Relaxed structures: In5Ga3

Shear strain was applied to In5Ga3 between [001] and [010]. The strain is the decrease of the right angle between them, in hundredths of a radian. Indices refer to the conventional cell of the ordered crystal (Pmmm). On the tetragonal axes of the simpler crystal in which Ga and In aren't told apart, [001] is of the type <100> and [010] is of the type <001>. Only the atoms relaxed in the strained cells.

In5Ga3 (Pmmm), +2.25% shear strain between [001] and [010], relaxed in PBEsol (VASP):
{"group": "P2/m", "cell": {"a": 4.184, "b": 3.287, "c": 13.204, "beta": 91.29}, "sites": [["Ga", "1c", 0, 0, 0.5], ["Ga", "2m", 0.0037, 0, 0.2622], ["In", "1a", 0, 0, 0], ["In", "2n", 0.4959, 0.5, 0.8604], ["In", "2n", 0.4978, 0.5, 0.6192]]}

In5Ga3 (Pmmm), +4.5% shear strain between [001] and [010], relaxed in PBEsol (VASP):
{"group": "P2/m", "cell": {"a": 4.185, "b": 3.287, "c": 13.207, "beta": 92.58}, "sites": [["Ga", "1c", 0, 0, 0.5], ["Ga", "2m", 0.006, 0, 0.2622], ["In", "1a", 0, 0, 0], ["In", "2n", 0.4927, 0.5, 0.8605], ["In", "2n", 0.4966, 0.5, 0.6193]]}

In5Ga3 (Pmmm), +6.75% shear strain between [001] and [010], relaxed in PBEsol (VASP):
{"group": "P2/m", "cell": {"a": 4.187, "b": 3.287, "c": 13.211, "beta": 93.87}, "sites": [["Ga", "1c", 0, 0, 0.5], ["Ga", "2m", 0.0073, 0, 0.262], ["In", "1a", 0, 0, 0], ["In", "2n", 0.4904, 0.5, 0.8607], ["In", "2n", 0.4958, 0.5, 0.6195]]}
